Computed properties of Ni3O8 (R-3)

The starting structure is a calculated one from the Open Quantum Materials Database.

r2SCAN: meta-GGA DFT (VASP), gave the structure
PBEsol: plane-wave DFT (VASP), relaxed for itself
MACE-MPA-0: machine-learned potential, relaxed for itself
HLE17: meta-GGA DFT (VASP), at the r2SCAN geometry

Computing times, on virtual CPUs of a shared Intel Xeon server
Method | k-points | One run
r2SCAN (VASP) | 8×8×8 | not given
r2SCAN (GPAW) | 8×8×8 | 16 min on 8 CPUs
PBEsol (VASP) | 8×8×8 | not given
HLE17 (VASP) | 8×8×8 | not given
HSE06 (VASP) | 4×4×4 | not given
MACE-MPA-0 | n/a | under 1 s on 1 CPU
PBEsol+DMFT (w2dynamics) | 8×8×8 | not given
One run is the wall time to compute the 11-atom cell from scratch, at fixed geometry with those k-points, plus any analysis of its bands, orbitals and charges, which differs between methods. DMFT's k-points and times are for primitive cells, which can have fewer atoms, and one run covers its bands and all the iterations of its loop.

r2SCAN tends to overstate a metal's moments. HLE17 is the meta-GGA TPSS with its exchange raised by a quarter and its correlation halved, for band gaps. The density of states is a broadened average over interpolated bands, and can be 20% or more from the value at the Fermi level itself. Bulk Ni3O8 was computed with parallel spins. At its relaxed geometry under PBEsol, one antiparallel start ends about 30 meV per magnetic atom higher, and no other order was tried. That test may not hold for r2SCAN, which finds much larger moments.

The crystal is trigonal, R-3 (No. 148, hexagonal axes), with a = 6.613 Å, c = 7.953 Å. Its sites are O 6c (0, 0, 0.092), 18f (0.0497, 0.4323, 0.026); Ni 9d (0, 1/2, 1/2).

Formation energy (eV/atom): r2SCAN gives −0.589, PBEsol gives −0.452
Spin moment per atom (μB): r2SCAN gives 0.36, PBEsol gives 0.32, HLE17 gives 0.36
Volume per atom (Å³): r2SCAN gives 9.13, PBEsol gives 8.96, MACE-MPA-0 gives 9.63
Bulk modulus (GPa): MACE-MPA-0 gives 128
Density of states within 0.4 eV of E_F (states/eV per atom): r2SCAN gives 0.28, PBEsol gives 0.48, HLE17 gives 0.33

It has no band gap in r2SCAN, and the states at the Fermi level are mainly O p and Ni d. Dynamical mean-field theory (PBEsol+DMFT in w2dynamics; U = 8.9 eV and J = 0.93 eV on Ni d; a static U of 8 eV on O p) describes the paramagnet at 600 K. Such results depend on U and J, and some true Mott insulators stay metals. The paramagnet is a metal whose quasiparticles are damped, so its mass enhancement is rough. It has a mass enhancement of 5.6 and unscreened d moments of up to 1.3 μB.

At 0 K, MACE-MPA-0 finds no imaginary vibration at the zone centre.